Orthorhombic ZrHfGe2S8 from first principles

ZrHfGe2S8 was modelled from ZrTiGe2O8 (Immm; itself made from TiO2 by substitution) by replacing O by S, then replacing Ti by Hf.

We optimised the atoms and lattice with plane-wave PBE in VASP, keeping the symmetry. We then ran r2SCAN (VASP) on the result. For comparison we relaxed it with the machine-learned potential MACE-MPA-0.

Computing times, on virtual CPUs of a shared server
Method | k-points | One run
PBE (VASP) | 5×5×5 | 2.9 min on 2 CPUs
r2SCAN (VASP) | 5×5×5 | 4.9 min on 4 CPUs
MACE-MPA-0 | n/a | under 1 s on 1 CPU
One run is the wall time to compute the 12-atom cell from scratch, at fixed geometry with those k-points, plus any analysis of its bands, orbitals and charges, which differs between methods.

A machine-learned potential finds that this structure, once disturbed, distorts and gains at least 38 meV per atom. The density of states is a broadened average over interpolated bands, and can be 20% or more from the value at the Fermi level itself. The formation energy's elemental references include the S8 molecule.

{"space_group": "Immm (No. 71)", "abc_angstrom": [7.226, 8.362, 8.575], "angles": [90, 90, 90], "sites": [["S", "8m", 0.2517, 0, 0.2986], ["S", "4h", 0.5, 0.1877, 0], ["S", "4g", 0, 0.1887, 0], ["Hf", "2d", 0, 0.5, 0], ["Ge", "4e", 0.2506, 0, 0], ["Zr", "2c", 0, 0, 0.5]]}

Property | Method and value
Formation energy (eV/atom) | PBE gives −0.703, MACE-MPA-0 gives −0.695
Volume per atom (Å³) | PBE gives 21.59, MACE-MPA-0 gives 21.17
Density of states within 0.4 eV of E_F (states/eV per atom) | PBE gives 0.20, r2SCAN gives 0.16

It has no band gap in PBE, and the states at the Fermi level are mainly S p.

At 0 K, MACE-MPA-0 finds it unstable against strain.